Relaxed structures from a DFT study of interstitial Zn in MoS2 (P63/mmc)

They can include metastable forms and reference structures, such as a clean host or a free molecule. Learned potentials proposed many of the starting structures, and made any amorphous part.

A periodic cell (Mo18S36Zn, charge +2), relaxed in r2SCAN+rVV10:
55
Lattice="9.5196 0 0 4.7598 8.2442 0 0 0 12.4361" pbc="T T T"
Zn 14.264 8.234 0.001
S 1.565 0.912 1.636
S 4.763 0.921 1.601
S 7.952 0.922 1.635
S 3.173 3.672 1.601
S 6.353 3.673 1.6
S 9.523 3.668 1.616
S 4.766 6.428 1.636
S 7.933 6.42 1.615
S 11.112 6.42 1.614
Mo 3.18 1.839 3.147
Mo 6.331 1.838 3.151
Mo 9.516 1.845 3.192
Mo 4.755 4.566 3.152
Mo 7.929 4.581 3.164
Mo 11.107 4.581 3.163
Mo 6.353 7.323 3.191
Mo 9.518 7.333 3.161
Mo 12.682 7.325 3.186
S 1.605 0.93 4.724
S 4.76 0.932 4.71
S 7.917 0.928 4.726
S 3.183 3.662 4.711
S 6.341 3.664 4.713
S 9.523 3.683 4.727
S 4.76 6.397 4.725
S 7.946 6.412 4.725
S 11.101 6.414 4.724
S 3.18 1.832 7.706
S 6.333 1.833 7.703
S 9.52 1.846 7.704
S 4.756 4.564 7.703
S 7.939 4.58 7.717
S 11.095 4.58 7.718
S 6.361 7.316 7.705
S 9.518 7.313 7.718
S 12.675 7.314 7.706
Mo 1.597 0.919 9.243
Mo 7.926 0.922 9.239
Mo 4.765 6.399 9.239
Mo 4.763 0.912 9.267
Mo 3.172 3.664 9.267
Mo 6.351 3.664 9.264
Mo 9.524 3.676 9.278
Mo 7.948 6.407 9.278
Mo 11.097 6.405 9.281
S 3.169 1.825 10.815
S 6.346 1.827 10.813
S 9.515 1.812 10.794
S 4.758 4.575 10.813
S 7.926 4.571 10.83
S 11.106 4.572 10.828
S 6.329 7.327 10.795
S 9.517 7.324 10.828
S 12.71 7.334 10.791

A periodic cell (Mo18S36Zn), relaxed in r2SCAN+rVV10:
55
Lattice="9.5196 0 0 4.7598 8.2442 0 0 0 12.4361" pbc="T T T"
Zn 14.27 8.238 -0.001
S 1.602 0.928 1.639
S 4.765 0.929 1.624
S 7.929 0.921 1.636
S 3.187 3.668 1.626
S 6.335 3.664 1.629
S 9.519 3.67 1.62
S 4.757 6.416 1.63
S 7.932 6.415 1.622
S 11.105 6.415 1.624
Mo 3.192 1.844 3.2
Mo 6.334 1.84 3.204
Mo 9.52 1.839 3.188
Mo 4.759 4.575 3.209
Mo 7.925 4.577 3.175
Mo 11.108 4.573 3.174
Mo 6.35 7.331 3.188
Mo 9.511 7.335 3.176
Mo 12.686 7.33 3.192
S 1.594 0.926 4.741
S 4.763 0.912 4.748
S 7.935 0.924 4.744
S 6.344 3.669 4.747
S 9.52 3.675 4.73
S 4.763 6.42 4.745
S 7.939 6.41 4.733
S 11.096 6.408 4.732
S 3.174 3.673 4.75
S 3.184 1.837 7.697
S 6.34 1.835 7.696
S 9.516 1.824 7.684
S 4.76 4.57 7.7
S 7.935 4.576 7.683
S 11.105 4.57 7.679
S 6.344 7.32 7.685
S 9.515 7.333 7.681
S 12.685 7.319 7.688
Mo 1.593 0.914 9.238
Mo 7.93 0.913 9.241
Mo 9.52 3.669 9.221
Mo 4.759 6.406 9.241
Mo 7.944 6.404 9.226
Mo 11.087 6.4 9.229
Mo 4.768 0.909 9.253
Mo 3.171 3.672 9.255
Mo 6.354 3.667 9.255
S 3.175 1.83 10.805
S 6.348 1.83 10.808
S 9.523 1.826 10.8
S 4.76 4.575 10.809
S 7.944 4.58 10.8
S 11.092 4.577 10.803
S 6.351 7.324 10.793
S 9.514 7.316 10.805
S 12.675 7.316 10.789

A periodic cell (Mo18S36Zn, charge +1, atomic moments summing to 0.8 μB), relaxed in r2SCAN+rVV10:
55
Lattice="9.5196 0 0 4.7598 8.2442 0 0 0 12.4361" pbc="T T T"
S 1.586 0.92 1.639
S 4.764 0.924 1.616
S 7.94 0.92 1.638
S 3.18 3.67 1.617
S 6.345 3.669 1.618
S 9.52 3.669 1.622
S 4.761 6.424 1.635
S 7.933 6.417 1.622
S 11.108 6.418 1.623
Mo 3.186 1.841 3.177
Mo 6.333 1.839 3.181
Mo 9.518 1.841 3.19
Mo 4.757 4.571 3.183
Mo 7.926 4.579 3.172
Mo 11.106 4.577 3.171
Mo 6.351 7.327 3.19
Mo 9.514 7.333 3.171
Mo 12.684 7.327 3.19
S 1.6 0.928 4.733
S 4.763 0.921 4.73
S 7.927 0.926 4.735
S 3.178 3.669 4.732
S 6.343 3.667 4.731
S 9.521 3.678 4.729
S 4.762 6.409 4.736
S 7.943 6.412 4.73
S 11.098 6.411 4.729
S 3.181 1.834 7.701
S 6.337 1.833 7.699
S 9.517 1.835 7.693
S 4.758 4.566 7.7
S 7.936 4.578 7.699
S 11.101 4.575 7.698
S 6.353 7.318 7.694
S 9.516 7.323 7.699
S 12.679 7.316 7.696
Mo 1.595 0.917 9.239
Mo 7.929 0.918 9.239
Mo 9.522 3.673 9.246
Mo 4.762 6.404 9.239
Mo 7.946 6.406 9.249
Mo 4.765 0.911 9.258
Mo 3.173 3.668 9.259
Mo 6.353 3.666 9.258
Mo 11.093 6.403 9.252
S 3.172 1.827 10.806
S 6.347 1.827 10.807
S 9.519 1.82 10.794
S 4.759 4.575 10.807
S 7.934 4.575 10.812
S 11.099 4.573 10.812
S 6.34 7.326 10.791
S 9.515 7.32 10.813
S 12.693 7.325 10.788
Zn 14.27 8.238 12.434

A periodic cell (Mo18S36Zn, charge +1, atomic moments summing to 0.8 μB), relaxed in r2SCAN+rVV10:
55
Lattice="9.5196 0 0 4.7598 8.2442 0 0 0 12.4361" pbc="T T T"
Zn 7.858 2.704 0.025
S 1.607 0.937 1.63
S 4.784 0.937 1.627
S 7.962 0.934 1.64
S 3.194 3.688 1.625
S 6.371 3.689 1.648
S 4.779 6.43 1.627
S 7.958 6.431 1.628
S 11.134 6.428 1.626
S 9.536 3.683 1.656
Mo 6.361 1.847 3.199
Mo 9.547 1.845 3.204
Mo 3.192 1.853 3.18
Mo 4.766 4.603 3.194
Mo 7.955 4.604 3.202
Mo 11.138 4.603 3.189
Mo 6.365 7.342 3.18
Mo 9.544 7.341 3.179
Mo 12.712 7.331 3.196
S 1.62 0.928 4.74
S 4.777 0.932 4.737
S 7.955 0.928 4.747
S 3.197 3.681 4.743
S 6.363 3.688 4.746
S 9.551 3.688 4.749
S 4.78 6.429 4.742
S 7.958 6.441 4.738
S 11.13 6.432 4.744
S 3.19 1.833 7.739
S 6.358 1.826 7.738
S 9.547 1.828 7.736
S 4.774 4.586 7.743
S 7.955 4.587 7.735
S 11.138 4.587 7.745
S 6.368 7.329 7.74
S 9.537 7.325 7.738
S 12.715 7.321 7.745
Mo 1.62 0.913 9.29
Mo 4.764 0.908 9.29
Mo 7.96 0.91 9.281
Mo 3.201 3.663 9.302
Mo 6.365 3.674 9.28
Mo 9.553 3.671 9.283
Mo 4.786 6.417 9.303
Mo 7.956 6.425 9.287
Mo 11.129 6.421 9.303
S 6.362 1.831 10.825
S 9.547 1.836 10.839
S 7.962 4.585 10.84
S 3.191 1.827 10.857
S 4.784 4.579 10.855
S 11.13 4.58 10.854
S 6.371 7.328 10.857
S 9.534 7.327 10.855
S 12.715 7.329 10.856

A periodic cell (Mo38S76Zn, charge +2), relaxed in r2SCAN+rVV10:
115
Lattice="-11.1062 -8.2442 0 1.5866 -13.7404 0 -3.1732 -5.4962 12.4361" pbc="T T T"
Zn 1.573 -13.748 0.001
S -7.935 -21.068 1.606
S -9.518 -18.326 1.578
S -6.334 -18.307 1.567
S -7.929 -15.578 1.564
S -4.753 -15.561 1.565
S -1.58 -15.563 1.579
S -9.517 -12.835 1.57
S -6.356 -12.819 1.565
S -3.187 -12.815 1.569
S 0 -12.822 1.608
S -11.106 -10.072 1.611
S -7.941 -10.07 1.579
S -4.77 -10.068 1.564
S -1.596 -10.067 1.567
S -6.337 -7.32 1.567
S -3.173 -7.324 1.56
S 0.001 -7.337 1.563
S -4.75 -4.57 1.563
S -1.587 -4.587 1.568
Mo -6.324 -20.135 3.127
Mo -7.927 -17.405 3.126
Mo -4.751 -17.394 3.119
Mo -9.517 -14.664 3.119
Mo -6.346 -14.653 3.119
Mo -3.173 -14.646 3.127
Mo -11.106 -11.932 3.13
Mo -7.939 -11.908 3.128
Mo -4.77 -11.901 3.12
Mo -1.61 -11.892 3.129
Mo -6.35 -9.151 3.126
Mo -3.179 -9.152 3.119
Mo -0.002 -9.163 3.125
Mo -4.753 -6.405 3.118
Mo -1.587 -6.416 3.119
Mo -3.167 -3.66 3.127
Mo -9.519 -20.137 3.162
Mo -0.012 -14.658 3.164
Mo -9.509 -9.162 3.163
S -7.912 -21.053 4.699
S -9.517 -18.304 4.694
S -6.331 -18.31 4.681
S -3.169 -18.316 4.677
S -11.106 -15.575 4.676
S -7.928 -15.572 4.677
S -4.761 -15.564 4.677
S -1.6 -15.574 4.696
S -9.521 -12.839 4.682
S -6.35 -12.824 4.677
S -3.187 -12.81 4.683
S -0.02 -12.809 4.7
S -11.106 -10.096 4.7
S -7.921 -10.081 4.696
S -4.763 -10.069 4.677
S -1.599 -10.068 4.682
S -6.336 -7.316 4.68
S -3.173 -7.325 4.676
S -1.585 -4.592 4.683
S -4.771 -17.399 7.741
S -1.585 -17.384 7.738
S -12.672 -14.672 7.738
S -11.093 -11.907 7.743
S -3.174 -9.177 7.743
S -4.78 -6.428 7.738
S -11.107 -22.889 7.756
S -9.519 -20.155 7.762
S -6.357 -20.164 7.756
S -11.093 -17.413 7.756
S -7.929 -17.411 7.76
S -9.506 -14.67 7.756
S -6.342 -14.656 7.76
S -3.171 -14.642 7.756
S -7.932 -11.917 7.761
S -4.764 -11.909 7.761
S -1.586 -11.906 7.762
S -9.524 -9.165 7.76
S -6.362 -9.171 7.755
Mo -9.525 -23.821 9.312
Mo -11.105 -21.065 9.319
Mo -7.939 -21.075 9.319
Mo -12.69 -18.318 9.312
Mo -9.513 -18.328 9.319
Mo -6.342 -18.329 9.311
Mo -3.184 -18.317 9.273
Mo -11.083 -15.589 9.309
Mo -7.922 -15.58 9.318
Mo -4.754 -15.573 9.31
Mo -1.586 -15.55 9.309
Mo -12.681 -12.823 9.275
Mo -9.52 -12.835 9.311
Mo -6.346 -12.828 9.319
Mo -3.175 -12.817 9.319
Mo -7.941 -10.087 9.318
Mo -4.765 -10.076 9.311
Mo -6.369 -7.346 9.309
Mo -3.173 -7.344 9.275
S -1.586 -17.41 10.828
S -12.694 -14.658 10.831
S -4.76 -6.415 10.828
S -11.105 -22.894 10.87
S -7.942 -22.911 10.874
S -9.519 -20.156 10.877
S -6.356 -20.161 10.87
S -12.693 -20.144 10.874
S -11.097 -17.414 10.87
S -7.921 -17.413 10.873
S -4.751 -17.41 10.858
S -9.506 -14.666 10.869
S -6.336 -14.662 10.873
S -3.175 -14.646 10.868
S -11.112 -11.918 10.859
S -7.939 -11.92 10.873
S -4.763 -11.902 10.873
S -6.358 -9.174 10.869
S -3.175 -9.154 10.859

A periodic cell (Mo38S76Zn), relaxed in r2SCAN+rVV10:
115
Lattice="-11.1062 -8.2442 0 1.5866 -13.7404 0 -3.1732 -5.4962 12.4361" pbc="T T T"
S -7.928 -21.064 1.611
S -9.516 -18.324 1.588
S -6.336 -18.319 1.581
S -7.93 -15.574 1.57
S -4.749 -15.56 1.57
S -1.575 -15.563 1.589
S -9.525 -12.824 1.581
S -6.352 -12.816 1.571
S -3.172 -12.81 1.581
S -0.001 -12.817 1.61
S -11.101 -10.079 1.615
S -7.938 -10.067 1.59
S -4.767 -10.066 1.575
S -1.592 -10.076 1.583
S -6.345 -7.317 1.583
S -3.172 -7.323 1.568
S 0.001 -7.333 1.575
S -4.749 -4.571 1.575
S -1.576 -4.578 1.584
Mo -7.925 -17.403 3.134
Mo -4.753 -17.393 3.128
Mo -9.516 -14.658 3.13
Mo -6.344 -14.651 3.123
Mo -3.17 -14.643 3.135
Mo -7.937 -11.907 3.136
Mo -4.765 -11.901 3.13
Mo -0.003 -9.161 3.136
Mo -6.348 -9.149 3.138
Mo -3.177 -9.15 3.131
Mo -4.753 -6.405 3.131
Mo -1.587 -6.413 3.131
Mo -3.165 -3.66 3.138
Mo -9.516 -20.144 3.166
Mo -6.326 -20.136 3.166
Mo -0.001 -14.652 3.167
Mo -11.103 -11.927 3.17
Mo -1.605 -11.892 3.168
Mo -9.513 -9.156 3.169
S -7.919 -21.056 4.72
S -9.514 -18.301 4.699
S -6.332 -18.299 4.698
S -3.169 -18.312 4.683
S -11.105 -15.573 4.686
S -7.925 -15.57 4.682
S -4.759 -15.562 4.681
S -1.598 -15.573 4.702
S -9.51 -12.84 4.701
S -6.347 -12.824 4.682
S -3.192 -12.815 4.699
S -0.008 -12.811 4.719
S -11.104 -10.084 4.721
S -7.919 -10.081 4.703
S -4.762 -10.071 4.686
S -1.597 -10.056 4.7
S -6.328 -7.32 4.702
S -3.172 -7.323 4.686
S -1.59 -4.594 4.701
S -11.102 -22.888 7.735
S -9.52 -20.159 7.749
S -6.365 -20.161 7.732
S -11.095 -17.425 7.736
S -7.931 -17.411 7.749
S -4.773 -17.4 7.732
S -1.588 -17.398 7.715
S -12.684 -14.67 7.716
S -9.501 -14.667 7.736
S -3.182 -14.642 7.735
S -11.095 -11.909 7.734
S -1.588 -11.909 7.75
S -6.361 -9.184 7.736
S -3.178 -9.181 7.735
S -4.773 -6.426 7.714
S -6.345 -14.657 7.753
S -7.934 -11.92 7.754
S -4.767 -11.912 7.753
S -9.524 -9.17 7.752
Mo -9.528 -23.822 9.298
Mo -11.106 -21.068 9.304
Mo -7.94 -21.077 9.304
Mo -12.69 -18.321 9.299
Mo -9.516 -18.332 9.305
Mo -6.345 -18.333 9.296
Mo -3.18 -18.325 9.266
Mo -11.088 -15.59 9.268
Mo -7.927 -15.581 9.306
Mo -4.756 -15.575 9.299
Mo -1.589 -15.555 9.266
Mo -12.692 -12.83 9.269
Mo -9.522 -12.839 9.301
Mo -6.349 -12.831 9.312
Mo -3.176 -12.824 9.305
Mo -7.94 -10.089 9.307
Mo -4.768 -10.079 9.301
Mo -6.368 -7.347 9.267
Mo -3.176 -7.338 9.269
S -4.754 -17.415 10.844
S -1.591 -17.404 10.821
S -12.693 -14.665 10.826
S -11.117 -11.919 10.847
S -3.176 -9.158 10.847
S -4.767 -6.419 10.821
S -11.116 -22.904 10.852
S -7.943 -22.911 10.861
S -9.52 -20.158 10.867
S -6.347 -20.165 10.852
S -12.693 -20.149 10.86
S -11.101 -17.405 10.853
S -7.925 -17.416 10.86
S -9.521 -14.671 10.855
S -6.341 -14.666 10.865
S -3.168 -14.658 10.854
S -7.943 -11.922 10.865
S -4.762 -11.908 10.865
S -6.356 -9.162 10.853
Zn -3.181 -5.501 12.435

A periodic cell (Mo38S76Zn, charge +1, atomic moments summing to 0.8 μB), relaxed in r2SCAN+rVV10:
115
Lattice="-11.1062 -8.2442 0 1.5866 -13.7404 0 -3.1732 -5.4962 12.4361" pbc="T T T"
S -7.929 -21.065 1.608
S -9.517 -18.325 1.582
S -6.336 -18.314 1.574
S -7.93 -15.576 1.566
S -4.751 -15.56 1.566
S -1.577 -15.563 1.583
S -9.521 -12.829 1.576
S -6.354 -12.817 1.567
S -3.179 -12.813 1.575
S -0.004 -12.818 1.609
S -11.104 -10.079 1.613
S -7.94 -10.069 1.585
S -4.769 -10.067 1.569
S -1.594 -10.071 1.575
S -6.341 -7.319 1.575
S -3.173 -7.324 1.564
S 0.001 -7.334 1.569
S -4.75 -4.57 1.569
S -1.582 -4.582 1.576
Mo -6.325 -20.136 3.147
Mo -7.926 -17.403 3.129
Mo -4.752 -17.393 3.123
Mo -9.516 -14.661 3.124
Mo -6.345 -14.652 3.12
Mo -3.172 -14.645 3.13
Mo -7.937 -11.907 3.131
Mo -4.768 -11.901 3.124
Mo -1.608 -11.891 3.149
Mo -6.349 -9.151 3.131
Mo -3.178 -9.151 3.124
Mo -0.002 -9.161 3.13
Mo -4.753 -6.405 3.124
Mo -1.587 -6.415 3.124
Mo -3.167 -3.66 3.131
Mo -9.518 -20.14 3.162
Mo -0.007 -14.655 3.164
Mo -11.105 -11.93 3.151
Mo -9.511 -9.16 3.165
S -7.916 -21.055 4.708
S -9.516 -18.303 4.695
S -6.331 -18.304 4.688
S -3.169 -18.314 4.679
S -11.105 -15.574 4.679
S -7.926 -15.571 4.678
S -4.76 -15.563 4.678
S -1.599 -15.573 4.697
S -9.515 -12.84 4.691
S -6.349 -12.825 4.679
S -3.191 -12.813 4.69
S -0.014 -12.81 4.708
S -11.106 -10.09 4.71
S -7.921 -10.081 4.698
S -4.763 -10.07 4.68
S -1.598 -10.061 4.69
S -6.332 -7.319 4.69
S -3.173 -7.324 4.68
S -1.589 -4.594 4.691
S -11.104 -22.887 7.745
S -6.362 -20.162 7.744
S -11.094 -17.419 7.746
S -4.772 -17.399 7.737
S -1.587 -17.391 7.726
S -12.678 -14.67 7.727
S -9.502 -14.667 7.746
S -3.178 -14.641 7.745
S -11.094 -11.908 7.739
S -6.362 -9.178 7.746
S -3.176 -9.178 7.739
S -4.777 -6.426 7.726
S -9.52 -20.156 7.756
S -7.93 -17.41 7.755
S -6.343 -14.656 7.757
S -7.933 -11.918 7.758
S -4.766 -11.91 7.757
S -1.587 -11.907 7.756
S -9.524 -9.167 7.756
Mo -9.526 -23.821 9.305
Mo -11.105 -21.066 9.312
Mo -7.94 -21.075 9.311
Mo -12.69 -18.319 9.306
Mo -9.515 -18.329 9.312
Mo -6.344 -18.33 9.303
Mo -3.182 -18.32 9.27
Mo -11.085 -15.589 9.287
Mo -7.924 -15.579 9.312
Mo -4.755 -15.573 9.305
Mo -1.588 -15.551 9.285
Mo -12.686 -12.825 9.272
Mo -9.521 -12.836 9.306
Mo -6.347 -12.829 9.316
Mo -3.176 -12.819 9.311
Mo -7.941 -10.088 9.312
Mo -4.766 -10.078 9.306
Mo -6.369 -7.346 9.287
Mo -3.174 -7.341 9.272
S -1.589 -17.403 10.823
S -12.69 -14.663 10.827
S -4.766 -6.418 10.824
S -11.111 -22.898 10.86
S -7.943 -22.91 10.867
S -9.52 -20.157 10.871
S -6.352 -20.162 10.86
S -12.694 -20.146 10.867
S -11.099 -17.409 10.861
S -7.924 -17.414 10.866
S -4.752 -17.412 10.85
S -9.514 -14.668 10.861
S -6.338 -14.663 10.868
S -3.171 -14.652 10.86
S -11.115 -11.918 10.852
S -7.941 -11.92 10.869
S -4.763 -11.905 10.869
S -6.357 -9.167 10.86
S -3.175 -9.155 10.853
Zn -1.596 -19.242 12.434

A periodic cell (Mo18S36Zn, charge +2), relaxed in r2SCAN+rVV10:
55
Lattice="9.5196 0 0 4.7598 8.2442 0 0 0 12.4361" pbc="T T T"
Zn 3.15 1.832 0.393
S 4.847 0.87 1.642
S 7.934 0.924 1.649
S 6.359 3.672 1.638
S 9.513 3.671 1.636
S 3.176 3.769 1.643
S 4.766 6.411 1.647
S 7.935 6.404 1.635
S 11.104 6.412 1.642
S 1.498 0.866 1.651
Mo 3.17 1.829 3.183
Mo 6.357 1.847 3.2
Mo 9.501 1.846 3.203
Mo 4.78 4.58 3.2
Mo 7.933 4.579 3.189
Mo 11.082 4.582 3.199
Mo 6.35 7.303 3.202
Mo 9.51 7.306 3.198
Mo 12.687 7.324 3.198
S 1.597 0.921 4.737
S 4.754 0.921 4.734
S 3.175 3.657 4.734
S 7.931 0.918 4.757
S 6.358 3.67 4.759
S 9.514 3.67 4.761
S 4.762 6.41 4.757
S 7.936 6.405 4.76
S 11.103 6.411 4.756
S 3.174 1.831 7.697
S 6.364 1.835 7.691
S 9.5 1.832 7.691
S 4.772 4.592 7.69
S 7.934 4.58 7.709
S 11.094 4.593 7.689
S 6.338 7.31 7.691
S 9.525 7.31 7.69
S 12.69 7.325 7.71
Mo 1.556 0.898 9.226
Mo 4.801 0.896 9.228
Mo 3.177 3.71 9.227
Mo 7.936 0.92 9.261
Mo 6.348 3.665 9.254
Mo 9.529 3.664 9.253
Mo 4.765 6.413 9.26
Mo 7.937 6.421 9.254
Mo 11.107 6.413 9.258
S 3.173 1.831 10.664
S 6.346 1.826 10.805
S 9.52 1.825 10.803
S 4.756 4.58 10.804
S 7.934 4.579 10.806
S 11.107 4.581 10.807
S 6.342 7.328 10.804
S 9.522 7.325 10.808
S 12.69 7.324 10.814

A periodic cell (Mo18S36Zn, charge +2), relaxed in r2SCAN+rVV10:
55
Lattice="9.5196 0 0 4.7598 8.2442 0 0 0 12.4361" pbc="T T T"
Zn 9.463 5.525 0.052
S 1.567 0.898 1.639
S 7.913 0.896 1.64
S 6.331 3.649 1.65
S 4.742 6.393 1.644
S 4.742 0.897 1.651
S 3.152 3.645 1.651
S 9.502 3.648 1.664
S 7.929 6.4 1.675
S 11.083 6.383 1.681
Mo 3.148 1.808 3.201
Mo 6.327 1.809 3.2
Mo 9.493 1.794 3.192
Mo 11.091 4.545 3.227
Mo 4.737 4.559 3.201
Mo 7.902 4.552 3.224
Mo 6.311 7.311 3.195
Mo 9.499 7.317 3.228
Mo 12.682 7.311 3.194
S 1.559 0.895 4.752
S 4.742 0.907 4.761
S 7.919 0.893 4.753
S 3.164 3.637 4.762
S 6.32 3.641 4.761
S 9.497 3.627 4.762
S 4.74 6.399 4.754
S 7.901 6.401 4.764
S 11.102 6.397 4.763
S 3.171 1.825 7.8
S 6.33 1.825 7.799
S 9.512 1.811 7.788
S 4.75 4.563 7.796
S 7.911 4.564 7.789
S 11.112 4.565 7.789
S 6.332 7.323 7.79
S 9.514 7.335 7.796
S 12.693 7.322 7.794
Mo 1.584 0.91 9.35
Mo 9.518 3.644 9.323
Mo 7.92 6.413 9.328
Mo 11.111 6.41 9.333
Mo 4.758 0.924 9.361
Mo 7.926 0.912 9.351
Mo 3.181 3.655 9.358
Mo 6.327 3.651 9.357
Mo 4.757 6.401 9.352
S 3.161 1.822 10.912
S 6.339 1.822 10.91
S 9.513 1.824 10.901
S 4.75 4.569 10.91
S 7.931 4.569 10.872
S 11.088 4.571 10.886
S 6.341 7.317 10.902
S 9.515 7.313 10.895
S 12.686 7.317 10.902

A periodic cell (Mo38S76Zn, charge +2), relaxed in r2SCAN+rVV10:
115
Lattice="-11.1062 -8.2442 0 1.5866 -13.7404 0 -3.1732 -5.4962 12.4361" pbc="T T T"
S -7.927 -21.067 1.577
S -9.52 -18.335 1.573
S -6.345 -18.321 1.573
S -7.945 -15.577 1.574
S -4.777 -15.574 1.577
S -1.589 -15.58 1.616
S -9.528 -12.83 1.587
S -6.358 -12.826 1.574
S -3.186 -12.824 1.577
S -0.002 -12.837 1.587
S -11.112 -10.087 1.614
S -7.928 -10.08 1.577
S -4.764 -10.083 1.57
S -1.59 -10.092 1.573
S -6.344 -7.331 1.572
S -3.18 -7.345 1.576
S -0.002 -7.347 1.577
S -4.76 -4.583 1.585
S -1.589 -4.582 1.611
Mo -9.519 -20.161 3.135
Mo -6.344 -20.153 3.129
Mo -7.936 -17.41 3.128
Mo -4.763 -17.404 3.135
Mo -9.528 -14.665 3.136
Mo -6.358 -14.66 3.13
Mo -3.199 -14.649 3.137
Mo -7.939 -11.91 3.136
Mo -4.768 -11.91 3.129
Mo -1.592 -11.918 3.135
Mo -9.503 -9.154 3.136
Mo -6.345 -9.164 3.128
Mo -3.177 -9.172 3.128
Mo -0.001 -9.174 3.128
Mo -4.76 -6.418 3.134
Mo -1.591 -6.441 3.135
Mo -0.002 -14.65 3.17
Mo -11.1 -11.921 3.169
Mo -3.187 -3.677 3.168
S -7.925 -21.07 4.691
S -9.52 -18.328 4.687
S -6.351 -18.323 4.686
S -3.189 -18.333 4.701
S -11.112 -15.592 4.691
S -7.94 -15.582 4.687
S -4.774 -15.571 4.692
S -1.608 -15.57 4.705
S -9.513 -12.839 4.704
S -6.352 -12.829 4.687
S -3.187 -12.826 4.692
S -0.002 -12.818 4.704
S -11.093 -10.074 4.707
S -7.929 -10.076 4.691
S -4.764 -10.082 4.686
S -1.591 -10.086 4.686
S -6.348 -7.334 4.686
S -3.177 -7.346 4.69
S -1.592 -4.607 4.705
S -11.099 -22.895 7.749
S -9.51 -20.15 7.749
S -6.349 -20.14 7.732
S -11.089 -17.408 7.744
S -7.923 -17.398 7.748
S -4.751 -17.386 7.744
S -1.58 -17.389 7.745
S -9.512 -14.657 7.748
S -6.343 -14.65 7.748
S -12.674 -14.648 7.734
S -3.165 -14.649 7.749
S -11.102 -11.905 7.748
S -7.938 -11.91 7.742
S -4.753 -11.917 7.732
S -1.569 -11.907 7.745
S -9.521 -9.161 7.743
S -6.356 -9.165 7.729
S -3.148 -9.165 7.73
S -4.751 -6.388 7.732
Mo -9.518 -23.815 9.307
Mo -11.095 -21.068 9.307
Mo -7.924 -21.069 9.3
Mo -12.666 -18.329 9.3
Mo -9.505 -18.319 9.306
Mo -6.334 -18.314 9.3
Mo -3.166 -18.292 9.3
Mo -11.099 -15.575 9.301
Mo -7.926 -15.569 9.307
Mo -4.755 -15.56 9.306
Mo -1.579 -15.563 9.307
Mo -12.69 -12.821 9.301
Mo -9.519 -12.827 9.305
Mo -6.344 -12.817 9.299
Mo -3.164 -12.817 9.3
Mo -7.948 -10.086 9.297
Mo -4.752 -10.085 9.267
Mo -6.351 -7.319 9.266
Mo -3.154 -7.321 9.269
S -6.334 -20.15 10.849
S -4.753 -11.899 10.849
S -6.338 -9.158 10.819
S -3.169 -9.156 10.827
S -4.751 -6.411 10.821
S -11.098 -22.896 10.865
S -7.935 -22.9 10.858
S -12.678 -20.155 10.86
S -9.504 -20.152 10.862
S -11.087 -17.405 10.859
S -7.918 -17.401 10.862
S -4.755 -17.386 10.858
S -1.576 -17.389 10.859
S -12.688 -14.656 10.851
S -9.517 -14.658 10.862
S -6.342 -14.643 10.861
S -3.166 -14.643 10.863
S -11.106 -11.909 10.862
S -7.936 -11.913 10.857
Zn -4.793 -8.214 12.43

A periodic cell (Mo18S36Zn, charge +2), relaxed in r2SCAN+rVV10:
55
Lattice="9.5196 0 0 4.7598 8.2442 0 0 0 12.4361" pbc="T T T"
S 4.732 0.881 1.45
S 1.542 0.89 1.456
S 7.93 0.892 1.455
S 3.141 3.666 1.456
S 6.33 3.666 1.457
S 9.497 3.652 1.484
S 4.734 6.396 1.479
S 7.895 6.374 1.463
S 11.094 6.375 1.463
Mo 3.112 1.826 2.978
Mo 6.351 1.824 2.975
Mo 9.492 1.809 3.029
Mo 4.732 4.555 3.021
Mo 7.903 4.556 3.038
Mo 11.082 4.556 3.036
Mo 9.491 7.247 2.998
Mo 6.321 7.306 3.028
Mo 12.661 7.307 3.026
S 4.736 0.881 4.409
S 1.568 0.904 4.573
S 7.904 0.905 4.571
S 3.159 3.632 4.578
S 6.312 3.627 4.574
S 9.497 3.643 4.591
S 4.734 6.394 4.582
S 7.907 6.385 4.583
S 11.085 6.386 4.586
Zn 4.749 1.61 6.433
S 9.513 1.827 7.848
S 4.751 4.581 7.848
S 7.929 4.595 7.846
S 11.095 4.597 7.843
S 6.332 7.324 7.838
S 9.511 7.337 7.835
S 12.692 7.324 7.833
S 3.091 1.889 7.899
S 6.412 1.886 7.898
Mo 1.557 0.9 9.409
Mo 4.756 0.93 9.421
Mo 7.956 0.901 9.408
Mo 3.165 3.706 9.422
Mo 6.346 3.704 9.422
Mo 9.518 3.671 9.398
Mo 4.755 6.413 9.391
Mo 7.928 6.43 9.394
Mo 11.104 6.43 9.393
S 3.154 1.838 10.956
S 6.352 1.837 10.957
S 9.513 1.831 10.964
S 4.754 4.598 10.974
S 7.942 4.599 10.958
S 11.087 4.602 10.959
S 6.334 7.319 10.958
S 9.513 7.341 10.95
S 12.69 7.321 10.957
